Relaxed structures: MgCO3

One point defect at a time was put into MgCO3: C vacancy; Li interstitial. The perfect cell has 40 atoms. Its lattice was held, and the atoms relaxed.

A neutral C vacancy in MgCO3 (R-3c), 40-atom cell, spin-polarized, relaxed in PBE (VASP):
{"group": "R32", "cell": {"a": 9.37, "c": 15.175}, "sites": [["C", "3b", 0, 0, 0.5], ["C", "9d", 0, 0.4982, 0], ["C", "9e", 0, 0.4975, 0.5], ["Mg", "6c", 0, 0, 0.2502], ["Mg", "18f", 0.0044, 0.5045, 0.7515], ["O", "9d", 0, 0.1377, 0], ["O", "9d", 0, 0.6371, 0], ["O", "9e", 0, 0.3593, 0.5], ["O", "9e", 0, 0.8614, 0.5], ["O", "18f", 0.0264, 0.1949, 0.3332], ["O", "18f", 0.0307, 0.8355, 0.8326]]}

A neutral Li interstitial in MgCO3 (R-3c), 40-atom cell, spin-polarized, relaxed in PBE (VASP):
{"group": "R3", "cell": {"a": 9.37, "c": 15.175}, "sites": [["C", "3a", 0, 0, 0.2482], ["C", "3a", 0, 0, 0.776], ["C", "9b", 0.0021, 0.5022, 0.7484], ["C", "9b", 0.0036, 0.5013, 0.2499], ["Li", "3a", 0, 0, 0.6474], ["Mg", "3a", 0, 0, 0.4847], ["Mg", "3a", 0, 0, 0.9968], ["Mg", "9b", 0.0021, 0.5006, 0.0013], ["Mg", "9b", 0.0026, 0.4989, 0.4979], ["O", "9b", 0.0021, 0.3627, 0.2499], ["O", "9b", 0.0265, 0.8385, 0.5812], ["O", "9b", 0.0278, 0.6939, 0.0835], ["O", "9b", 0.0291, 0.1934, 0.0817], ["O", "9b", 0.1387, 0.1384, 0.2484], ["O", "9b", 0.1423, 0.0003, 0.7504], ["O", "9b", 0.1606, 0.6959, 0.5859], ["O", "9b", 0.1665, 0.47, 0.0799]]}
